Trigonal La4Cs4SeS3Te4 from first principles

This crystal was modelled from LaTlSeTe (R3m) by replacing Tl by Cs, then replacing 75% of the Se by S in an ordered pattern.

The geometry is from HSE06 (our DFT code, 420 eV cutoff) under symmetry constraints. Values from r2SCAN (our DFT code) follow a separate relaxation.

Computing times, on virtual CPUs of a shared AMD EPYC server
Method | k-points | One run
HSE06 (our DFT code) | 4×4×4 | 3.2 min on 8 CPUs
HSE06 (VASP) | 2×2×2 | not given
r2SCAN (our DFT code) | 4×4×4 | 2.3 min on 2 CPUs
r2SCAN+D4 (our DFT code) | 4×4×4 | 1.7 min on 2 CPUs
MN15 (VASP) | 2×2×2 | not given
One run is the wall time to compute the 16-atom cell from scratch, at fixed geometry with those k-points, plus any analysis of its bands, orbitals and charges, which differs between methods. Semilocal runs correct the energies, forces and stresses of HSE06 (VASP) for a coarse k-mesh, and a single run's time leaves them out.

Spin-orbit coupling is left out of the properties listed below, though the crystal holds Te. The formation energy's elemental references include the S8 molecule.

The crystal is trigonal (R3m). Its primitive cell in fractional coordinates:
a, b, c = 9.084, 9.084, 10.042 Å; α, β, γ = 90°, 116.89°, 120°
S 0.9576 0.7291 0.6867
S 0.9576 0.2284 0.6867
S 0.4582 0.7291 0.6867
Se 0.4689 0.2345 0.7034
Te 0.0386 0.77 0.3073
Te 0.0386 0.2687 0.3073
Te 0.5368 0.7684 0.3052
Te 0.5373 0.2687 0.3073
La 0.0186 0.5093 0.5279
La 0.0136 0.0068 0.5271
La 0.5203 0.5135 0.5271
La 0.5203 0.0068 0.5271
Cs 0.9934 0.9967 0.9901
Cs 0.9991 0.4996 0.9929
Cs 0.4933 0.9938 0.9929
Cs 0.4933 0.4996 0.9929

At 0 K, PBEsol in our DFT code finds no imaginary vibration at the zone centre.

Property | Method and value
Band gap (eV) | HSE06 gives 2.31, r2SCAN gives 1.98
Formation energy (eV/atom) | HSE06 gives −1.867, r2SCAN gives −1.951
Volume per atom (Å³) | HSE06 gives 38.25, r2SCAN gives 38.48

In HSE06 the gap is direct in this ordered cell; the valence edge is mainly Te p; the conduction edge is mainly La d. MN15 typically makes a semiconductor's gap 1.1 eV too wide. The hybrid MN15 in the program VASP disagrees on the band gap, giving 3.19 eV.